Monoclinic TaWS2Te2 from first principles

The starting structure is that of WS2 (R3m), with half of the S replaced by Te and half of the W replaced by Ta in one ordered arrangement.

Structure relaxed by r2SCAN+D3(BJ) in the program VASP. Relaxed separately: rev-vdW-DF2 (VASP).

Computing times, on virtual CPUs of a shared Intel Xeon server
Method | k-points | One run
r2SCAN+D3(BJ) (VASP) | 11×7×11 | not given
r2SCAN+D3(BJ) (GPAW) | 11×7×11 | 11 min on 8 CPUs
rev-vdW-DF2 (VASP) | 11×7×11 | not given
One run is the wall time to compute the 6-atom cell from scratch, at fixed geometry with those k-points, plus any analysis of its bands, orbitals and charges, which differs between methods.

The formation energy's elemental references include the S8 molecule. The density of states is a broadened average over interpolated bands, and can be 20% or more from the value at the Fermi level itself.

The crystal is monoclinic (Cm). Its primitive cell in POSCAR format:
TaWS2Te2
1.0
3.4328 0 0
0 -0.9075 -5.8915
-1.7164 6.5252 -0.0041
S Te Ta W
2 2 1 1
Direct
0.1232 0.371 0.2463
0.6198 0.8777 0.2396
0.8617 0.2845 0.7234
0.3655 0.7914 0.7309
0.5131 0.4991 0.0263
0.0106 0.0077 0.0213

Formation energy (eV/atom): r2SCAN+D3(BJ) gives −0.631, rev-vdW-DF2 gives −0.588
Volume per atom (Å³): r2SCAN+D3(BJ) gives 22.00, rev-vdW-DF2 gives 21.89
Density of states at E_F (states/eV per atom): r2SCAN+D3(BJ) gives 0.56, rev-vdW-DF2 gives 0.70

It has no band gap in r2SCAN+D3(BJ), and the states at the Fermi level are mainly W d and Ta d.